Relaxed structures: RuCS

Films of RuCS with (100) faces were cut to different thicknesses. Each has the bulk's composition, and bare surfaces. Indices refer to the conventional cell of the ordered crystal (Pmn21). The in-plane lattice was held at the bulk's, and all atoms relaxed.

The (100) surface of RuCS (Pmn21), 4.3 Å film, relaxed in PBE (Quantum ESPRESSO):
9
Lattice="5.4424 0 0 0 4.5945 0 0 0 15.8556" pbc="T T F"
S 4.559 1.75 6.122
Ru 1.635 2.236 6.645
C 3.466 2.946 6.745
C 1.931 0.709 7.928
S 0.724 3.914 7.928
Ru 3.842 4.486 7.928
C 3.466 2.946 9.11
Ru 1.635 2.236 9.211
S 4.559 1.75 9.734

The (100) surface of RuCS (Pmn21), 5.7 Å film, relaxed in PBE (Quantum ESPRESSO):
12
Lattice="5.4424 0 0 0 4.5945 0 0 0 17.2834" pbc="T T F"
S 4.524 1.704 6.125
Ru 1.656 2.215 6.755
C 3.431 2.911 6.794
S 0.784 3.969 7.868
Ru 3.927 4.569 7.872
C 1.996 0.713 8.011
C 3.446 3.011 9.272
S 4.659 1.671 9.416
Ru 1.516 2.272 9.411
C 2.011 0.614 10.489
Ru 3.786 4.512 10.529
S 0.918 4.001 11.158

The (100) surface of RuCS (Pmn21), 7.1 Å film, relaxed in PBE (Quantum ESPRESSO):
15
Lattice="5.4424 0 0 0 4.5945 0 0 0 18.7112" pbc="T T F"
S 4.479 1.699 6.098
Ru 1.701 2.188 6.7
C 3.453 2.928 6.787
S 0.777 3.947 7.794
C 1.987 0.704 8.013
Ru 3.914 4.55 7.962
S 4.598 1.702 9.356
Ru 1.475 2.252 9.356
C 3.45 3.067 9.356
C 1.987 0.704 10.698
Ru 3.914 4.55 10.749
S 0.777 3.947 10.917
C 3.453 2.928 11.924
Ru 1.701 2.188 12.011
S 4.479 1.699 12.613
